Cubic NiMo2 from first principles

This crystal was built from CoSi2 (Fm-3m) by replacing Co by Ni, then replacing Si by Mo.

Our DFT code relaxed the cell in PBEsol, with our DFT code's soft PAW datasets, plane waves to 420 eV, Gaussian smearing of 0.1 eV. A copy was also relaxed with the machine-learned potential SevenNet-0 and PBE (VASP).

Computing times, on virtual CPUs of a shared Intel Xeon (Granite Rapids) server
Method | k-points | One run
PBEsol (our DFT code) | 13×13×13 | 13 s on 1 CPU
PBE (VASP) | 13×13×13 | not given
r2SCAN (our DFT code) | 13×13×13 | 19 s on 1 CPU
SevenNet-0 | n/a | under 1 s on 1 CPU
One run is the wall time to compute the 3-atom cell from scratch, at fixed geometry with those k-points, plus any analysis of its bands, orbitals and charges, which differs between methods.

A machine-learned potential finds that this structure, once disturbed, distorts and gains at least 559 meV per atom. The density of states is a broadened average over interpolated bands, and can be 20% or more from the value at the Fermi level itself. PBEsol: This metal's shear constants change too much with the k-mesh or smearing to give. The properties listed below are for a state with no moment on Ni. The Fermi velocity is from interpolated bands, which at times puts it 10 to 20% too low.

The crystal is cubic (Fm-3m). Its primitive cell in JSON:
{"lattice_angstrom": [[0.0, 2.8433, 2.8433], [2.8433, 0.0, 2.8433], [2.8433, 2.8433, 0.0]], "species": ["Mo", "Mo", "Ni"], "fractional": [[0.75, 0.75, 0.75], [0.25, 0.25, 0.25], [0.0, 0.0, 0.0]]}

Formation energy (eV/atom): PBEsol gives 0.708, SevenNet-0 gives 0.535, PBE gives 0.681
Volume per atom (Å³): PBEsol gives 15.32, SevenNet-0 gives 16.05, PBE gives 15.83
Density of states at E_F (states/eV per atom): PBEsol gives 1.26, PBE gives 1.30
Mean Fermi velocity (10⁵ m/s): PBEsol gives 3.6, PBE gives 3.5

It has no band gap in PBEsol, and the states at the Fermi level are mainly Mo d and Ni d.

At 0 K, PBEsol finds it unstable against strain, though PBEsol in the program VASP finds no imaginary vibration at the zone centre. In PBEsol it is unstable against its elements.